BaSiCl6 (Fm-3m)

This crystal was built from BaSiF6 (Fm-3m) by replacing F by Cl.

HSE06: hybrid DFT (our DFT code), gave the structure
r2SCAN: meta-GGA DFT (our DFT code), relaxed for itself
LDA+SOC: plane-wave DFT (GPAW), at the HSE06 geometry
PET-MAD-S 1.6: machine-learned potential, relaxed for itself

Computing times, on virtual CPUs of a shared AMD EPYC server
Method | k-points | One run
HSE06 (our DFT code) | 5×5×5 | 48 s on 4 CPUs
HSE06 (VASP) | 2×2×2 | not given
r2SCAN (our DFT code) | 5×5×5 | 30 s on 1 CPU
LDA+SOC (GPAW) | 5×5×5 | not given
rSCAN (Quantum ESPRESSO) | 5×5×5 | not given
MGGAC (VASP) | 5×5×5 | not given
RS-DDH (our DFT code) | 3×3×3 | 35 s on 1 CPU
HSE06+BSE (VASP) | 4×4×4 | not given
PET-MAD-S 1.6 | n/a | under 1 s on 1 CPU
One run is the wall time to compute the 8-atom cell from scratch, at fixed geometry with those k-points, plus any analysis of its bands, orbitals and charges, which differs between methods. One run of RS-DDH (our DFT code) leaves out the run for its permittivity. Semilocal runs correct the energies, forces and stresses of HSE06 (VASP) for a coarse k-mesh, and a single run's time leaves them out. The time of a method with +BSE in its name includes its semilocal bands and screening, but not the run whose gap it borrows.

A machine-learned potential finds that this structure, once disturbed, distorts and gains at least 93 meV per atom.

Band gap (eV): HSE06 gives 4.39, r2SCAN gives 3.52, LDA+SOC gives 2.80
Formation energy (eV/atom): HSE06 gives −1.593, r2SCAN gives −1.695, PET-MAD-S 1.6 gives −1.704
Volume per atom (Å³): HSE06 gives 36.26, r2SCAN gives 36.28, PET-MAD-S 1.6 gives 36.08
Bulk modulus (GPa): PET-MAD-S 1.6 gives 25
Harmonic-mean electron mass (m_e): HSE06 gives 0.554, r2SCAN gives 0.586
Shear modulus (GPa): PET-MAD-S 1.6 gives 9
Highest TO phonon at Γ (cm⁻¹): PET-MAD-S 1.6 gives 385

In HSE06 the gap is direct; the valence edge is mainly Cl p; the conduction edge is mainly Si s and Cl p. The hybrid RS-DDH in our DFT code disagrees on the band gap, giving 6.40 eV. Excitons were added by the Bethe-Salpeter equation (HSE06+BSE, in VASP), on r2SCAN bands moved rigidly to the gap of HSE06. In tests, such excitons' binding energies lay 10 to 90% above those of published calculations. The ions are held still. In a polar crystal their screening weakens the real binding, at times severalfold if it is well under 1 eV. HSE06's gap is often 1 to 3 eV too narrow in a wide-gap crystal, and about 1 eV in a thin film, which puts the excitons too low by as much, and an index up to 15% too high. In HSE06+BSE, the lowest direct exciton's binding energy is 1.92 eV and the lowest bright exciton's energy is 3.32 eV. The binding energy counts from the smallest direct gap, and that exciton is dark or weak.

At 0 K, PBEsol in our DFT code finds it unstable, with imaginary vibration at the zone centre (down to 42i cm⁻¹).

The crystal is cubic (Fm-3m). Its primitive cell in extended XYZ format, in Å:
8
Lattice="0 5.2541 5.2541 5.2541 0 5.2541 5.2541 5.2541 0" pbc="T T T"
Cl 3.045 5.254 5.254
Cl 7.464 5.254 5.254
Cl 5.254 3.045 5.254
Cl 5.254 7.464 5.254
Cl 5.254 5.254 3.045
Cl 5.254 5.254 7.464
Si 5.254 5.254 5.254
Ba 0 0 0

Ba has 6 Cl at 3.04 Å; Si has 6 Cl at 2.21 Å.